Relaxed structures: Rb2MoO4

In Rb2MoO4, one O atom in 16 (site 1 of 3) was replaced by N, S or Cl. All runs used one cell of 28 atoms, in which the atoms and the lattice relaxed.

Rb2MoO4 (C2/m), relaxed in r2SCAN (VASP):
{"group": "C2/m", "cell": {"a": 12.861, "b": 6.234, "c": 7.856, "beta": 115.65}, "sites": [["Mo", "4i", 0.1741, 0, 0.2216], ["O", "4i", 0.0903, 0, 0.3516], ["O", "4i", 0.1754, 0.5, 0.6278], ["O", "8j", 0.1421, 0.2322, 0.0777], ["Rb", "4i", 0.0117, 0.5, 0.2383], ["Rb", "4i", 0.1558, 0, 0.745]]}

N substituting for O (site 1 of 3) in Rb2MoO4 (C2/m), 1 in 16, spin-polarized, relaxed in r2SCAN (VASP):
28
Lattice="6.4261 -3.1603 0.0025 2.9845 3.1465 7.0927 -3.415 -6.2814 7.0803" pbc="T T T"
Mo 1.44 0 1.564
Rb 3.535 -3.097 1.795
O 6.363 -3.121 2.511
O 2.876 -0.043 2.614
O 0.108 -3.154 4.463
O 3.053 -3.153 4.602
Rb 5.886 -3.205 5.285
Rb 3.67 -6.291 5.402
Rb 3.656 -0.056 5.392
Mo 1.535 -3.158 5.526
O 1.436 -7.911 6.492
O 1.456 -4.606 6.544
O 1.454 -1.714 6.55
N 7.897 -1.443 6.559
O -1.873 -4.827 7.637
O 4.575 -4.616 7.65
O 4.584 -1.717 7.644
O 4.45 1.7 7.627
Mo 4.498 -3.164 8.666
Rb 2.333 -6.298 8.75
Rb 2.331 -0.062 8.814
Rb 0.132 -3.158 8.88
O 2.975 -3.16 9.585
O 5.912 -3.172 9.741
O 3.058 -6.333 11.555
O -0.359 -3.046 11.671
Rb 2.433 -3.103 12.376
Mo 4.523 -6.223 12.562

N substituting for O (site 1 of 3) in Rb2MoO4 (C2/m), 1 in 16, spin-polarized, relaxed in PBEsol (VASP) (doubtful: it relaxed to a cell whose proportions differ from the given one's by over 8%):
28
Lattice="6.3737 -3.154 -0.0138 2.9431 3.1419 7.0412 -3.4056 -6.2698 7.0437" pbc="T T T"
Mo 1.421 -0.003 1.555
Rb 3.504 -3.091 1.753
O 6.305 -3.111 2.502
O 2.866 -0.056 2.588
O 0.071 -3.155 4.427
O 3.013 -3.142 4.543
Rb 5.832 -3.172 5.255
Rb 3.598 -0.056 5.349
Rb 3.613 -6.274 5.359
Mo 1.503 -3.147 5.479
O 1.401 -7.889 6.447
O 1.433 -4.592 6.503
O 1.423 -1.698 6.497
N 7.849 -1.426 6.506
O -1.882 -4.814 7.596
O 4.515 -4.612 7.588
O 4.524 -1.711 7.589
O 4.375 1.693 7.563
Mo 4.442 -3.162 8.607
Rb 2.302 -6.291 8.69
Rb 2.295 -0.061 8.744
Rb 0.109 -3.149 8.809
O 2.928 -3.163 9.539
O 5.864 -3.174 9.669
O 2.985 -6.363 11.479
O -0.377 -3.034 11.58
Rb 2.384 -3.081 12.307
Mo 4.46 -6.212 12.472

S substituting for O (site 1 of 3) in Rb2MoO4 (C2/m), 1 in 16, relaxed in r2SCAN (VASP):
28
Lattice="6.4351 -3.2643 0.0611 2.9558 3.0526 7.0952 -3.4179 -6.6193 7.3331" pbc="T T T"
Mo 1.484 -0.118 1.647
Rb 3.563 -3.244 1.946
O 6.421 -3.474 2.662
O 2.923 -0.06 2.695
O 0.041 -3.383 4.671
O 2.993 -3.389 4.732
Rb 5.763 -3.783 5.383
Rb 3.848 -0.467 5.476
Rb 3.628 -6.596 5.603
Mo 1.497 -3.427 5.695
S 7.884 -1.737 6.509
O 1.396 -8.162 6.735
O 1.435 -4.896 6.686
O 1.438 -2.004 6.741
O 4.591 1.482 7.737
O 4.546 -2.045 7.819
O 4.569 -4.953 7.89
O -1.939 -5.278 7.958
Mo 4.507 -3.469 8.873
Rb 2.336 -6.601 8.953
Rb 0.091 -3.482 9.022
Rb 2.392 -0.359 9
O 2.999 -3.437 9.812
O 5.945 -3.414 9.915
O 3.036 -6.376 11.664
O 5.95 -6.275 11.779
Rb 2.262 -3.496 12.604
Mo 4.46 -6.455 12.705

S substituting for O (site 1 of 3) in Rb2MoO4 (C2/m), 1 in 16, relaxed in PBEsol (VASP) (doubtful: it relaxed to a cell whose proportions differ from the given one's by over 8%):
28
Lattice="6.3835 -3.2553 0.0684 2.9328 3.0289 7.0533 -3.3871 -6.6114 7.3069" pbc="T T T"
Mo 1.474 -0.136 1.642
Rb 3.531 -3.232 1.936
O 6.362 -3.5 2.666
O 2.912 -0.099 2.689
O 0.033 -3.365 4.645
O 2.983 -3.378 4.705
Rb 5.736 -3.772 5.372
Rb 3.801 -0.474 5.45
Rb 3.588 -6.586 5.569
Mo 1.488 -3.418 5.668
S 7.829 -1.742 6.504
O 1.399 -8.139 6.717
O 1.421 -4.89 6.654
O 1.431 -1.996 6.717
O 4.555 1.453 7.673
O 4.527 -4.951 7.84
O 4.509 -2.038 7.792
O -1.916 -5.275 7.947
Mo 4.467 -3.472 8.832
Rb 2.326 -6.58 8.919
Rb 0.078 -3.471 8.965
Rb 2.378 -0.36 8.956
O 2.961 -3.452 9.775
O 5.903 -3.432 9.875
O 3.006 -6.399 11.621
O 5.92 -6.298 11.724
Rb 2.256 -3.517 12.559
Mo 4.432 -6.467 12.657

Cl substituting for O (site 1 of 3) in Rb2MoO4 (C2/m), 1 in 16, spin-polarized, relaxed in r2SCAN (VASP):
28
Lattice="6.4644 -3.2348 0.0511 2.967 3.0401 7.0966 -3.4389 -6.5452 7.3168" pbc="T T T"
Mo 1.448 -0.036 1.648
Rb 3.559 -3.069 1.895
O 6.413 -3.23 2.654
O 2.884 -0.073 2.701
O 0.045 -3.305 4.678
O 2.996 -3.304 4.689
Rb 5.748 -3.727 5.353
Rb 3.805 -0.378 5.472
Rb 3.626 -6.636 5.618
Mo 1.518 -3.36 5.676
O 1.473 -4.835 6.657
O 1.474 -1.938 6.728
Cl 7.835 -1.785 6.711
O 1.388 -8.288 6.786
O 4.458 1.537 7.748
O 4.636 -1.997 7.785
O -1.884 -5.142 7.928
O 4.576 -4.899 7.855
Mo 4.565 -3.42 8.844
Rb 2.312 -6.583 8.882
Rb 0.142 -3.395 8.999
Rb 2.433 -0.401 9.049
O 3.064 -3.331 9.794
O 6.007 -3.429 9.882
O 2.974 -6.3 11.604
O -0.424 -3.058 11.709
Mo 4.464 -6.477 12.543
Rb 2.362 -3.502 12.617

Cl substituting for O (site 1 of 3) in Rb2MoO4 (C2/m), 1 in 16, spin-polarized, relaxed in PBEsol (VASP) (doubtful: it relaxed to a cell whose proportions differ from the given one's by over 8%):
28
Lattice="6.4024 -3.2124 0.0546 2.9498 3.0334 7.0574 -3.4216 -6.5394 7.2811" pbc="T T T"
Mo 1.438 -0.039 1.646
Rb 3.519 -3.043 1.882
O 6.346 -3.2 2.662
O 2.876 -0.106 2.693
O 0.033 -3.273 4.641
O 2.981 -3.296 4.657
Rb 5.711 -3.706 5.341
Rb 3.758 -0.379 5.44
Rb 3.568 -6.624 5.58
Mo 1.503 -3.349 5.641
O 1.444 -4.831 6.612
O 1.466 -1.93 6.699
Cl 7.766 -1.753 6.69
O 1.369 -8.276 6.775
O 4.606 -1.976 7.75
O 4.412 1.532 7.699
O 4.508 -4.88 7.803
O -1.865 -5.134 7.899
Rb 2.292 -6.57 8.84
Mo 4.514 -3.405 8.799
Rb 0.12 -3.372 8.937
Rb 2.417 -0.401 8.999
O 5.955 -3.445 9.835
O 3.018 -3.301 9.752
O 2.933 -6.271 11.546
O -0.423 -3.061 11.634
Mo 4.416 -6.464 12.487
Rb 2.347 -3.507 12.564
